Computed properties of AlGa3Sb3Bi (Pmm2)

AlGa3Sb3Bi was derived from Ga4Sb3Bi (Pmm2; itself made from GaSb by substitution) by replacing 25% of the Ga by Al in an ordered pattern.

We optimised the atoms and lattice with plane-wave PBEsol in VASP, keeping the symmetry. For comparison we relaxed it with the machine-learned potential PET-MAD-S 1.6.

Computing times, on virtual CPUs of a shared server
Method | k-points | One run
PBEsol (VASP) | 6×3×4 | 2.4 min on 1 CPU
PET-MAD-S 1.6 | n/a | under 1 s on 1 CPU
One run is the wall time to compute the 8-atom cell from scratch, at fixed geometry with those k-points, plus any analysis of its bands, orbitals and charges, which differs between methods.

{"space_group": "Pmm2 (No. 25)", "abc_angstrom": [4.371, 8.766, 6.157], "angles": [90, 90, 90], "sites": [["Al", "1a", 0, 0, 0.99], ["Ga", "2h", 0.5, 0.2569, 0.5032], ["Ga", "1b", 0, 0.5, 0.0024], ["Sb", "2g", 0, 0.2544, 0.7495], ["Sb", "1d", 0.5, 0.5, 0.2485], ["Bi", "1c", 0.5, 0, 0.2536]]}

At 0 K, PBEsol finds no imaginary vibration at the zone centre. Its PBEsol energy of mixing from Ga4Sb3Bi and Al4Sb3Bi in the Pmm2 structure is +6 meV/atom.

Property | Method and value
Formation energy (eV/atom) | PBEsol gives −0.059, PET-MAD-S 1.6 gives −0.177
Volume per atom (Å³) | PBEsol gives 29.49, PET-MAD-S 1.6 gives 29.80
Bulk modulus (GPa) | PBEsol gives 49, PET-MAD-S 1.6 gives 47
Shear modulus (GPa) | PBEsol gives 26, PET-MAD-S 1.6 gives 27
Debye temperature from elasticity (K) | PBEsol gives 230, PET-MAD-S 1.6 gives 235

It has no band gap in PBEsol.